Relaxed structures: LiLa2FeO6

In LiLa2FeO6, one Li atom in 4 was replaced by P, In or Bi. All runs used one cell of 40 atoms, in which the atoms and the lattice relaxed.

P substituting for Li in LiLa2FeO6 (R-3), 1 in 4, spin-polarized, not the ground state, relaxed in r2SCAN:
{"group": "R-3", "cell": {"a": 10.925, "c": 13.132}, "sites": [["Fe", "3b", 0, 0, 0.5], ["Fe", "9d", 0, 0.5, 0.5], ["La", "6c", 0, 0, 0.2504], ["La", "18f", 0.0144, 0.5122, 0.2497], ["Li", "9e", 0, 0.5, 0], ["O", "18f", 0.0073, 0.7754, 0.7575], ["O", "18f", 0.0155, 0.2789, 0.7492], ["O", "18f", 0.0307, 0.1418, 0.9244], ["O", "18f", 0.0664, 0.9059, 0.4191], ["P", "3a", 0, 0, 0]]}

P substituting for Li in LiLa2FeO6 (R-3), 1 in 4, spin-polarized, not the ground state, relaxed in r2SCAN+rVV10:
{"group": "R-3", "cell": {"a": 10.874, "c": 13.089}, "sites": [["Fe", "3b", 0, 0, 0.5], ["Fe", "9d", 0, 0.5, 0.5], ["La", "6c", 0, 0, 0.2509], ["La", "18f", 0.014, 0.5117, 0.2496], ["Li", "9e", 0, 0.5, 0], ["O", "18f", 0.0065, 0.7737, 0.7575], ["O", "18f", 0.0147, 0.2772, 0.749], ["O", "18f", 0.0329, 0.1428, 0.9244], ["O", "18f", 0.0677, 0.9069, 0.4189], ["P", "3a", 0, 0, 0]]}

In substituting for Li in LiLa2FeO6 (R-3), 1 in 4, spin-polarized, not the ground state, relaxed in r2SCAN:
{"group": "R-3", "cell": {"a": 11.06, "c": 13.23}, "sites": [["Fe", "3b", 0, 0, 0.5], ["Fe", "9d", 0, 0.5, 0.5], ["In", "3a", 0, 0, 0], ["La", "6c", 0, 0, 0.2547], ["La", "18f", 0.0169, 0.5134, 0.2497], ["Li", "9e", 0, 0.5, 0], ["O", "18f", 0.0053, 0.7804, 0.7604], ["O", "18f", 0.0224, 0.2888, 0.7434], ["O", "18f", 0.0404, 0.1728, 0.9105], ["O", "18f", 0.0676, 0.907, 0.42]]}

In substituting for Li in LiLa2FeO6 (R-3), 1 in 4, spin-polarized, not the ground state, relaxed in PBEsol:
{"group": "R-3", "cell": {"a": 10.946, "c": 13.112}, "sites": [["Fe", "3b", 0, 0, 0.5], ["Fe", "9d", 0, 0.5, 0.5], ["In", "3a", 0, 0, 0], ["La", "6c", 0, 0, 0.2524], ["La", "18f", 0.0174, 0.516, 0.2509], ["Li", "9e", 0, 0.5, 0], ["O", "18f", 0.0026, 0.7789, 0.7619], ["O", "18f", 0.0222, 0.2873, 0.741], ["O", "18f", 0.0406, 0.1749, 0.9097], ["O", "18f", 0.0688, 0.9096, 0.4193]]}

In substituting for Li in LiLa2FeO6 (R-3), 1 in 4, spin-polarized, not the ground state, relaxed in r2SCAN+rVV10:
{"group": "R-3", "cell": {"a": 11.017, "c": 13.183}, "sites": [["Fe", "3b", 0, 0, 0.5], ["Fe", "9d", 0, 0.5, 0.5], ["In", "3a", 0, 0, 0], ["La", "6c", 0, 0, 0.2548], ["La", "18f", 0.0166, 0.5133, 0.2495], ["Li", "9e", 0, 0.5, 0], ["O", "18f", 0.0041, 0.779, 0.7608], ["O", "18f", 0.0215, 0.287, 0.7432], ["O", "18f", 0.0416, 0.1733, 0.911], ["O", "18f", 0.0685, 0.9077, 0.4198]]}

Bi substituting for Li in LiLa2FeO6 (R-3), 1 in 4, spin-polarized, not the ground state, relaxed in r2SCAN:
{"group": "R-3", "cell": {"a": 11.221, "c": 13.352}, "sites": [["Bi", "3a", 0, 0, 0], ["Fe", "3b", 0, 0, 0.5], ["Fe", "9d", 0, 0.5, 0.5], ["La", "6c", 0, 0, 0.2526], ["La", "18f", 0.0236, 0.5236, 0.2518], ["Li", "9e", 0, 0.5, 0], ["O", "18f", 0.0068, 0.7827, 0.761], ["O", "18f", 0.0188, 0.1578, 0.9093], ["O", "18f", 0.0296, 0.2947, 0.7398], ["O", "18f", 0.069, 0.9076, 0.4185]]}

Bi substituting for Li in LiLa2FeO6 (R-3), 1 in 4, spin-polarized, not the ground state, relaxed in PBEsol:
{"group": "R-3", "cell": {"a": 11.137, "c": 13.198}, "sites": [["Bi", "3a", 0, 0, 0], ["Fe", "3b", 0, 0, 0.5], ["Fe", "9d", 0, 0.5, 0.5], ["La", "6c", 0, 0, 0.2531], ["La", "18f", 0.0244, 0.5256, 0.2514], ["Li", "9e", 0, 0.5, 0], ["O", "18f", 0.0048, 0.7809, 0.7617], ["O", "18f", 0.0171, 0.1584, 0.9072], ["O", "18f", 0.0304, 0.294, 0.7378], ["O", "18f", 0.0688, 0.9094, 0.42]]}

Bi substituting for Li in LiLa2FeO6 (R-3), 1 in 4, spin-polarized, not the ground state, relaxed in r2SCAN+rVV10:
{"group": "R-3", "cell": {"a": 11.173, "c": 13.301}, "sites": [["Bi", "3a", 0, 0, 0], ["Fe", "3b", 0, 0, 0.5], ["Fe", "9d", 0, 0.5, 0.5], ["La", "6c", 0, 0, 0.2531], ["La", "18f", 0.0232, 0.5234, 0.2513], ["Li", "9e", 0, 0.5, 0], ["O", "18f", 0.0054, 0.7813, 0.7614], ["O", "18f", 0.0203, 0.1588, 0.9096], ["O", "18f", 0.0285, 0.2927, 0.7397], ["O", "18f", 0.0697, 0.9081, 0.4184]]}
